Relaxed structures: V2CS

In V2CS, one S atom in 7 was replaced by P, Se or I. All runs used one cell of 28 atoms, in which the atoms and the lattice relaxed.

V2CS (R-3m), relaxed in r2SCAN+SOC:
{"group": "R-3m", "cell": {"a": 3.107, "c": 16.411}, "sites": [["C", "3a", 0, 0, 0], ["S", "3b", 0, 0, 0.5], ["V", "6c", 0, 0, 0.2736]]}

P substituting for S in V2CS (R-3m), 1 in 7, relaxed in r2SCAN:
{"group": "R-3", "cell": {"a": 8.192, "c": 16.477}, "sites": [["C", "3b", 0, 0, 0.5], ["C", "18f", 0.0472, 0.2387, 0.1668], ["P", "3a", 0, 0, 0], ["S", "18f", 0.0486, 0.2391, 0.667], ["V", "6c", 0, 0, 0.2269], ["V", "18f", 0.0475, 0.2343, 0.894], ["V", "18f", 0.049, 0.2386, 0.4403]]}

P substituting for S in V2CS (R-3m), 1 in 7, relaxed in PBEsol:
{"group": "R-3", "cell": {"a": 8.042, "c": 16.588}, "sites": [["C", "3b", 0, 0, 0.5], ["C", "18f", 0.0476, 0.2383, 0.1667], ["P", "3a", 0, 0, 0], ["S", "18f", 0.0493, 0.2401, 0.6667], ["V", "6c", 0, 0, 0.2277], ["V", "18f", 0.0476, 0.2361, 0.8945], ["V", "18f", 0.0485, 0.2383, 0.4394]]}

P substituting for S in V2CS (R-3m), 1 in 7, relaxed in r2SCAN+SOC:
{"group": "R-3", "cell": {"a": 8.194, "c": 16.475}, "sites": [["C", "3b", 0, 0, 0.5], ["C", "18f", 0.0472, 0.2387, 0.1668], ["P", "3a", 0, 0, 0], ["S", "18f", 0.0486, 0.2391, 0.667], ["V", "6c", 0, 0, 0.2269], ["V", "18f", 0.0475, 0.2343, 0.894], ["V", "18f", 0.049, 0.2386, 0.4404]]}

Se substituting for S in V2CS (R-3m), 1 in 7, relaxed in r2SCAN:
{"group": "R-3", "cell": {"a": 8.251, "c": 16.483}, "sites": [["C", "3b", 0, 0, 0.5], ["C", "18f", 0.0502, 0.2376, 0.166], ["S", "18f", 0.0466, 0.2373, 0.6666], ["Se", "3a", 0, 0, 0], ["V", "6c", 0, 0, 0.2261], ["V", "18f", 0.0465, 0.2372, 0.4405], ["V", "18f", 0.0497, 0.243, 0.8916]]}

Se substituting for S in V2CS (R-3m), 1 in 7, relaxed in PBEsol:
{"group": "R-3", "cell": {"a": 8.074, "c": 16.653}, "sites": [["C", "3b", 0, 0, 0.5], ["C", "18f", 0.0495, 0.2378, 0.1658], ["S", "18f", 0.0469, 0.2374, 0.6665], ["Se", "3a", 0, 0, 0], ["V", "6c", 0, 0, 0.227], ["V", "18f", 0.0472, 0.2372, 0.4393], ["V", "18f", 0.0488, 0.2426, 0.8928]]}

Se substituting for S in V2CS (R-3m), 1 in 7, relaxed in r2SCAN+SOC:
{"group": "R-3", "cell": {"a": 8.253, "c": 16.48}, "sites": [["C", "3a", 0, 0, 0], ["C", "18f", 0.0502, 0.8125, 0.666], ["S", "18f", 0.0466, 0.8093, 0.1666], ["Se", "3b", 0, 0, 0.5], ["V", "6c", 0, 0, 0.2739], ["V", "18f", 0.0464, 0.8093, 0.9405], ["V", "18f", 0.0497, 0.8067, 0.3916]]}

I substituting for S in V2CS (R-3m), 1 in 7, relaxed in r2SCAN:
{"group": "R-3", "cell": {"a": 8.357, "c": 16.578}, "sites": [["C", "3b", 0, 0, 0.5], ["C", "18f", 0.0603, 0.2379, 0.1645], ["I", "3a", 0, 0, 0], ["S", "18f", 0.0441, 0.2339, 0.6693], ["V", "6c", 0, 0, 0.2254], ["V", "18f", 0.0419, 0.2361, 0.442], ["V", "18f", 0.0623, 0.2577, 0.888]]}

I substituting for S in V2CS (R-3m), 1 in 7, relaxed in PBEsol:
{"group": "R-3", "cell": {"a": 8.118, "c": 16.861}, "sites": [["C", "3a", 0, 0, 0], ["C", "18f", 0.0529, 0.8156, 0.6646], ["I", "3b", 0, 0, 0.5], ["S", "18f", 0.0446, 0.8099, 0.1658], ["V", "6c", 0, 0, 0.2739], ["V", "18f", 0.0457, 0.8103, 0.9392], ["V", "18f", 0.0504, 0.7994, 0.3902]]}

I substituting for S in V2CS (R-3m), 1 in 7, relaxed in r2SCAN+SOC:
{"group": "R-3", "cell": {"a": 8.356, "c": 16.581}, "sites": [["C", "3b", 0, 0, 0.5], ["C", "18f", 0.0601, 0.2378, 0.1645], ["I", "3a", 0, 0, 0], ["S", "18f", 0.0441, 0.234, 0.6691], ["V", "6c", 0, 0, 0.2253], ["V", "18f", 0.042, 0.236, 0.4419], ["V", "18f", 0.0619, 0.2575, 0.888]]}
